Relaxed structures: Li3BaNb4O12

In Li3BaNb4O12, one Li atom in 6 was replaced by Ga or Au. All runs used one cell of 40 atoms, in which the atoms and the lattice relaxed.

Li3BaNb4O12 (Im-3), relaxed in r2SCAN:
{"group": "Im-3", "cell": {"a": 7.721}, "sites": [["Ba", "2a", 0, 0, 0], ["Li", "6b", 0, 0, 0.5], ["Nb", "8c", 0.25, 0.25, 0.25], ["O", "24g", 0, 0.1958, 0.2962]]}

Li3BaNb4O12 (Im-3), relaxed in PBEsol:
{"group": "Im-3", "cell": {"a": 7.692}, "sites": [["Ba", "2a", 0, 0, 0], ["Li", "6b", 0, 0, 0.5], ["Nb", "8c", 0.25, 0.25, 0.25], ["O", "24g", 0, 0.1952, 0.2961]]}

Li3BaNb4O12 (Im-3), relaxed in r2SCAN+rVV10+SOC:
{"group": "Im-3", "cell": {"a": 7.695}, "sites": [["Ba", "2a", 0, 0, 0], ["Li", "6b", 0, 0, 0.5], ["Nb", "8c", 0.25, 0.25, 0.25], ["O", "24g", 0, 0.1944, 0.2974]]}

Li3BaNb4O12 (Im-3), relaxed in HSE06:
{"group": "Im-3", "cell": {"a": 7.698}, "sites": [["Ba", "2a", 0, 0, 0], ["Li", "6b", 0, 0, 0.5], ["Nb", "8c", 0.25, 0.25, 0.25], ["O", "24g", 0, 0.1976, 0.2947]]}

Ga substituting for Li in Li3BaNb4O12 (Im-3), 1 in 6, relaxed in r2SCAN:
{"group": "Pmmm", "cell": {"a": 7.788, "b": 7.806, "c": 7.807}, "sites": [["Ba", "1a", 0, 0, 0], ["Ba", "1h", 0.5, 0.5, 0.5], ["Ga", "1c", 0, 0, 0.5], ["Li", "1b", 0.5, 0, 0], ["Li", "1d", 0.5, 0, 0.5], ["Li", "1e", 0, 0.5, 0], ["Li", "1f", 0.5, 0.5, 0], ["Li", "1g", 0, 0.5, 0.5], ["Nb", "8A", 0.2525, 0.2521, 0.2481], ["O", "4u", 0, 0.2903, 0.2001], ["O", "4v", 0.5, 0.2117, 0.3026], ["O", "4w", 0.2163, 0, 0.2765], ["O", "4x", 0.3013, 0.5, 0.2065], ["O", "4y", 0.2965, 0.2065, 0], ["O", "4z", 0.2082, 0.2986, 0.5]]}

Ga substituting for Li in Li3BaNb4O12 (Im-3), 1 in 6, relaxed in PBEsol:
{"group": "Pmmm", "cell": {"a": 7.75, "b": 7.777, "c": 7.778}, "sites": [["Ba", "1a", 0, 0, 0], ["Ba", "1h", 0.5, 0.5, 0.5], ["Ga", "1e", 0, 0.5, 0], ["Li", "1b", 0.5, 0, 0], ["Li", "1c", 0, 0, 0.5], ["Li", "1d", 0.5, 0, 0.5], ["Li", "1f", 0.5, 0.5, 0], ["Li", "1g", 0, 0.5, 0.5], ["Nb", "8A", 0.2523, 0.2482, 0.2521], ["O", "4u", 0, 0.1989, 0.2904], ["O", "4v", 0.5, 0.3039, 0.2114], ["O", "4w", 0.297, 0, 0.2061], ["O", "4x", 0.2072, 0.5, 0.2989], ["O", "4y", 0.2151, 0.2766, 0], ["O", "4z", 0.302, 0.2069, 0.5]]}

Ga substituting for Li in Li3BaNb4O12 (Im-3), 1 in 6, relaxed in r2SCAN+rVV10+SOC:
{"group": "Pmmm", "cell": {"a": 7.76, "b": 7.779, "c": 7.782}, "sites": [["Ba", "1a", 0, 0, 0], ["Ba", "1h", 0.5, 0.5, 0.5], ["Ga", "1c", 0, 0, 0.5], ["Li", "1b", 0.5, 0, 0], ["Li", "1d", 0.5, 0, 0.5], ["Li", "1e", 0, 0.5, 0], ["Li", "1f", 0.5, 0.5, 0], ["Li", "1g", 0, 0.5, 0.5], ["Nb", "8A", 0.2525, 0.2523, 0.2481], ["O", "4u", 0, 0.2918, 0.1985], ["O", "4v", 0.5, 0.2102, 0.3044], ["O", "4w", 0.2148, 0, 0.2776], ["O", "4x", 0.3033, 0.5, 0.205], ["O", "4y", 0.298, 0.2048, 0], ["O", "4z", 0.2068, 0.3002, 0.5]]}

Ga substituting for Li in Li3BaNb4O12 (Im-3), 1 in 6, relaxed in HSE06:
{"group": "Pmmm", "cell": {"a": 7.766, "b": 7.784, "c": 7.788}, "sites": [["Ba", "1a", 0, 0, 0], ["Ba", "1h", 0.5, 0.5, 0.5], ["Ga", "1e", 0, 0.5, 0], ["Li", "1b", 0.5, 0, 0], ["Li", "1c", 0, 0, 0.5], ["Li", "1d", 0.5, 0, 0.5], ["Li", "1f", 0.5, 0.5, 0], ["Li", "1g", 0, 0.5, 0.5], ["Nb", "8A", 0.2525, 0.2482, 0.252], ["O", "4u", 0, 0.2022, 0.2879], ["O", "4v", 0.5, 0.3008, 0.214], ["O", "4w", 0.2951, 0, 0.2094], ["O", "4x", 0.2096, 0.5, 0.296], ["O", "4y", 0.2193, 0.2741, 0], ["O", "4z", 0.2984, 0.2089, 0.5]]}

Au substituting for Li in Li3BaNb4O12 (Im-3), 1 in 6, relaxed in r2SCAN:
{"group": "Pmmm", "cell": {"a": 7.749, "b": 7.779, "c": 7.808}, "sites": [["Au", "1b", 0.5, 0, 0], ["Ba", "1a", 0, 0, 0], ["Ba", "1h", 0.5, 0.5, 0.5], ["Li", "1c", 0, 0, 0.5], ["Li", "1d", 0.5, 0, 0.5], ["Li", "1e", 0, 0.5, 0], ["Li", "1f", 0.5, 0.5, 0], ["Li", "1g", 0, 0.5, 0.5], ["Nb", "8A", 0.249, 0.2513, 0.253], ["O", "4u", 0, 0.2949, 0.2004], ["O", "4v", 0.5, 0.2108, 0.3069], ["O", "4w", 0.1983, 0, 0.2928], ["O", "4x", 0.3014, 0.5, 0.211], ["O", "4y", 0.2863, 0.2117, 0], ["O", "4z", 0.2023, 0.3017, 0.5]]}

Au substituting for Li in Li3BaNb4O12 (Im-3), 1 in 6, relaxed in PBEsol:
{"group": "Pmmm", "cell": {"a": 7.709, "b": 7.744, "c": 7.777}, "sites": [["Au", "1b", 0.5, 0, 0], ["Ba", "1a", 0, 0, 0], ["Ba", "1h", 0.5, 0.5, 0.5], ["Li", "1c", 0, 0, 0.5], ["Li", "1d", 0.5, 0, 0.5], ["Li", "1e", 0, 0.5, 0], ["Li", "1f", 0.5, 0.5, 0], ["Li", "1g", 0, 0.5, 0.5], ["Nb", "8A", 0.2492, 0.2511, 0.2532], ["O", "4u", 0, 0.2948, 0.1986], ["O", "4v", 0.5, 0.2107, 0.3087], ["O", "4w", 0.1971, 0, 0.2933], ["O", "4x", 0.3023, 0.5, 0.2105], ["O", "4y", 0.2886, 0.2093, 0], ["O", "4z", 0.2017, 0.3025, 0.5]]}

Au substituting for Li in Li3BaNb4O12 (Im-3), 1 in 6, relaxed in r2SCAN+rVV10+SOC:
{"group": "Pmmm", "cell": {"a": 7.721, "b": 7.752, "c": 7.782}, "sites": [["Au", "1b", 0.5, 0, 0], ["Ba", "1a", 0, 0, 0], ["Ba", "1h", 0.5, 0.5, 0.5], ["Li", "1c", 0, 0, 0.5], ["Li", "1d", 0.5, 0, 0.5], ["Li", "1e", 0, 0.5, 0], ["Li", "1f", 0.5, 0.5, 0], ["Li", "1g", 0, 0.5, 0.5], ["Nb", "8A", 0.249, 0.2514, 0.2532], ["O", "4u", 0, 0.2962, 0.1986], ["O", "4v", 0.5, 0.2096, 0.3085], ["O", "4w", 0.1968, 0, 0.2942], ["O", "4x", 0.3031, 0.5, 0.2094], ["O", "4y", 0.2879, 0.21, 0], ["O", "4z", 0.2009, 0.3035, 0.5]]}

Au substituting for Li in Li3BaNb4O12 (Im-3), 1 in 6, relaxed in HSE06:
{"group": "Pmmm", "cell": {"a": 7.728, "b": 7.756, "c": 7.786}, "sites": [["Au", "1b", 0.5, 0, 0], ["Ba", "1a", 0, 0, 0], ["Ba", "1h", 0.5, 0.5, 0.5], ["Li", "1c", 0, 0, 0.5], ["Li", "1d", 0.5, 0, 0.5], ["Li", "1e", 0, 0.5, 0], ["Li", "1f", 0.5, 0.5, 0], ["Li", "1g", 0, 0.5, 0.5], ["Nb", "8A", 0.249, 0.2513, 0.2529], ["O", "4u", 0, 0.2938, 0.2032], ["O", "4v", 0.5, 0.2118, 0.3048], ["O", "4w", 0.2001, 0, 0.2907], ["O", "4x", 0.2997, 0.5, 0.2136], ["O", "4y", 0.2828, 0.2153, 0], ["O", "4z", 0.2041, 0.299, 0.5]]}
